Relaxed structures: Ba3As2P

One point defect at a time was put into Ba3As2P: Ba vacancy (site 1 of 2); H interstitial. The perfect cell has 36 atoms. Its lattice was held, and the atoms relaxed.

A neutral Ba vacancy (site 1 of 2) in Ba3As2P (P-62m), 36-atom cell, spin-polarized, relaxed in r2SCAN:
35
Lattice="4.3256 -7.4921 -6.5379 -8.6511 0 -6.5379 4.3256 7.4921 -6.5379" pbc="T T T"
P -0.009 0 -17.546
P -0.175 0 -15.324
Ba -1.262 -2.168 -13.065
Ba -1.262 2.168 -13.065
As 4.409 -2.578 -11.918
As 4.409 2.578 -11.918
As -0.031 -4.987 -11.761
As -4.312 -2.494 -11.813
As -4.312 2.494 -11.813
As -0.031 4.987 -11.761
P -0.148 0 -10.844
Ba 1.543 -2.53 -9.928
Ba 5.525 0 -9.928
Ba 1.543 2.53 -9.928
Ba -3.128 0 -9.777
Ba -2.795 -4.911 -9.697
Ba -2.795 4.911 -9.697
P -0.028 0 -8.607
As 0.107 -4.868 -7.786
As -4.361 -2.519 -7.762
As 4.335 -2.464 -7.817
As -4.361 2.519 -7.762
As 4.335 2.464 -7.817
As 0.107 4.868 -7.786
Ba 3.14 -5.244 -6.563
Ba 3.14 5.244 -6.563
Ba -1.342 -2.187 -6.525
Ba -6.066 0 -6.506
Ba 2.568 0 -6.537
Ba -1.342 2.187 -6.525
P -0.029 0 -4.378
Ba 1.546 -2.662 -3.263
Ba 1.546 2.662 -3.263
Ba -3.078 0 -3.174
P 0.033 0 -2.138

A neutral Ba vacancy (site 1 of 2) in Ba3As2P (P-62m), 36-atom cell, spin-polarized, relaxed in PBEsol:
35
Lattice="4.2673 -7.3911 -6.4293 -8.5345 0 -6.4293 4.2673 7.3911 -6.4293" pbc="T T T"
P -0.01 0 -17.27
P -0.203 0 -15.07
Ba -1.235 -2.133 -12.849
Ba -1.235 2.133 -12.849
As 4.345 -2.556 -11.705
As 4.345 2.556 -11.705
As -0.038 -4.923 -11.554
As -4.235 -2.457 -11.588
As -4.235 2.457 -11.588
As -0.038 4.923 -11.554
P -0.152 0 -10.671
Ba 1.541 -2.502 -9.77
Ba 5.412 0 -9.797
Ba 1.541 2.502 -9.77
Ba -3.088 0 -9.595
Ba -2.748 -4.849 -9.527
Ba -2.748 4.849 -9.527
P 0 0 -8.457
As 0.112 -4.779 -7.707
As 4.285 -2.417 -7.685
As 4.285 2.417 -7.685
As 0.112 4.779 -7.707
As -4.303 -2.488 -7.648
As -4.303 2.488 -7.648
Ba 3.083 -5.158 -6.454
Ba 3.083 5.158 -6.454
Ba -1.309 -2.153 -6.417
Ba -5.998 0 -6.403
Ba 2.531 0 -6.413
Ba -1.309 2.153 -6.417
P -0.037 0 -4.308
Ba 1.516 -2.63 -3.209
Ba 1.516 2.63 -3.209
Ba -3.056 0 -3.1
P 0.026 0 -2.083

A neutral Ba vacancy (site 1 of 2) in Ba3As2P (P-62m), 36-atom cell, spin-polarized, relaxed in r2SCAN+D3(BJ):
35
Lattice="4.3009 -7.4494 -6.4984 -8.6018 0 -6.4984 4.3009 7.4494 -6.4984" pbc="T T T"
P -0.01 0 -17.439
P -0.17 0 -15.223
Ba -1.248 -2.152 -12.984
Ba -1.248 2.152 -12.984
As 4.378 -2.553 -11.845
As 4.378 2.553 -11.845
As -0.031 -4.96 -11.686
As -4.284 -2.483 -11.735
As -4.284 2.483 -11.735
As -0.031 4.96 -11.686
P -0.144 0 -10.783
Ba 1.542 -2.521 -9.87
Ba 5.485 0 -9.867
Ba 1.542 2.521 -9.87
Ba -3.115 0 -9.716
Ba -2.775 -4.878 -9.637
Ba -2.775 4.878 -9.637
P -0.022 0 -8.553
As 4.311 -2.45 -7.771
As 4.311 2.45 -7.771
As 0.101 -4.847 -7.747
As -4.338 -2.503 -7.72
As -4.338 2.503 -7.72
As 0.101 4.847 -7.747
Ba 3.121 -5.219 -6.524
Ba -1.331 -2.172 -6.486
Ba -6.039 0 -6.467
Ba 2.549 0 -6.494
Ba -1.331 2.172 -6.486
Ba 3.121 5.219 -6.524
P -0.03 0 -4.356
Ba 1.538 -2.654 -3.245
Ba -3.07 0 -3.155
Ba 1.538 2.654 -3.245
P 0.034 0 -2.123

A neutral H interstitial in Ba3As2P (P-62m), 36-atom cell, relaxed in r2SCAN:
37
Lattice="4.3256 -7.4921 -6.5379 -8.6511 0 -6.5379 4.3256 7.4921 -6.5379" pbc="T T T"
P -0.017 0.029 -17.485
P -0.017 0.029 -15.22
Ba -1.315 -2.217 -13.04
Ba 2.577 0.03 -13.04
Ba -1.301 2.254 -13.032
As -0.004 -4.977 -11.756
As -4.372 -2.464 -11.759
As 4.312 -2.485 -11.756
As -4.336 2.525 -11.756
As 4.32 2.555 -11.759
As -0.018 5.018 -11.756
P -0.013 0.023 -10.884
Ba -2.811 -4.813 -9.808
Ba 1.523 -2.639 -9.784
Ba -3.094 0.025 -9.787
Ba 5.574 0.028 -9.808
Ba 1.525 2.692 -9.787
Ba -2.811 4.868 -9.801
P -0.016 0.028 -8.625
As -0.023 -4.98 -7.826
As -4.356 -2.487 -7.821
As 4.324 -2.47 -7.826
As -4.353 2.535 -7.824
As 4.332 2.529 -7.821
As -0.019 5.038 -7.824
Ba -1.366 -2.268 -6.58
Ba 2.647 0.049 -6.58
Ba -1.347 2.334 -6.586
Ba 3.002 -5.199 -6.544
Ba -6.04 0.031 -6.515
Ba 2.994 5.247 -6.515
H 0.6 -1.04 -4.898
P -0.086 0.148 -4.389
Ba 1.592 -2.757 -3.184
Ba -3.188 0.002 -3.234
Ba 1.592 2.762 -3.234
P -0.011 0.019 -2.199

A neutral H interstitial in Ba3As2P (P-62m), 36-atom cell, relaxed in PBEsol:
37
Lattice="4.2673 -7.3911 -6.4293 -8.5345 0 -6.4293 4.2673 7.3911 -6.4293" pbc="T T T"
P -0.017 0.03 -17.203
P -0.017 0.03 -14.953
Ba -1.296 -2.181 -12.822
Ba 2.537 0.031 -12.822
Ba -1.282 2.22 -12.814
As -4.319 -2.432 -11.551
As 4.266 2.525 -11.551
As -0.003 -4.91 -11.546
As 4.254 -2.453 -11.546
As -4.279 2.492 -11.545
As -0.019 4.952 -11.545
P -0.014 0.024 -10.713
Ba -2.777 -4.749 -9.644
Ba 1.5 -2.599 -9.618
Ba -3.05 0.025 -9.622
Ba 5.502 0.031 -9.644
Ba 1.504 2.654 -9.622
Ba -2.775 4.806 -9.636
P -0.018 0.031 -8.468
As -0.025 -4.913 -7.712
As -4.296 -2.453 -7.704
As 4.267 -2.435 -7.712
As -4.295 2.503 -7.707
As 4.272 2.494 -7.704
As -0.02 4.971 -7.707
Ba -1.343 -2.229 -6.467
Ba 2.602 0.049 -6.467
Ba -1.327 2.298 -6.475
Ba 2.965 -5.135 -6.439
Ba -5.966 0.031 -6.404
Ba 2.956 5.182 -6.404
H 0.613 -1.062 -4.846
P -0.084 0.145 -4.335
Ba -3.132 0.002 -3.18
Ba 1.565 2.713 -3.18
Ba 1.563 -2.707 -3.127
P -0.011 0.019 -2.151

A neutral H interstitial in Ba3As2P (P-62m), 36-atom cell, relaxed in r2SCAN+D3(BJ):
37
Lattice="4.3009 -7.4494 -6.4984 -8.6018 0 -6.4984 4.3009 7.4494 -6.4984" pbc="T T T"
P -0.017 0.029 -17.381
P -0.017 0.03 -15.124
Ba -1.305 -2.198 -12.961
Ba 2.556 0.031 -12.961
Ba -1.291 2.236 -12.952
As -0.004 -4.949 -11.682
As -4.349 -2.45 -11.684
As 4.288 -2.471 -11.682
As -4.312 2.511 -11.681
As 4.296 2.541 -11.684
As -0.018 4.99 -11.681
P -0.014 0.023 -10.821
Ba -2.793 -4.78 -9.748
Ba 1.516 -2.627 -9.724
Ba -3.082 0.025 -9.727
Ba 5.536 0.029 -9.748
Ba 1.519 2.681 -9.727
Ba -2.792 4.837 -9.741
P -0.017 0.029 -8.569
As -0.023 -4.951 -7.782
As -4.33 -2.472 -7.776
As 4.299 -2.456 -7.782
As -4.329 2.521 -7.78
As 4.306 2.514 -7.776
As -0.019 5.009 -7.78
Ba 2.989 -5.177 -6.506
Ba -1.354 -2.248 -6.538
Ba -6.014 0.031 -6.476
Ba 2.624 0.049 -6.538
Ba -1.337 2.315 -6.545
Ba 2.98 5.223 -6.476
H 0.604 -1.045 -4.875
P -0.083 0.144 -4.369
Ba 1.584 -2.743 -3.164
Ba -3.171 0.003 -3.215
Ba 1.583 2.748 -3.215
P -0.011 0.019 -2.184
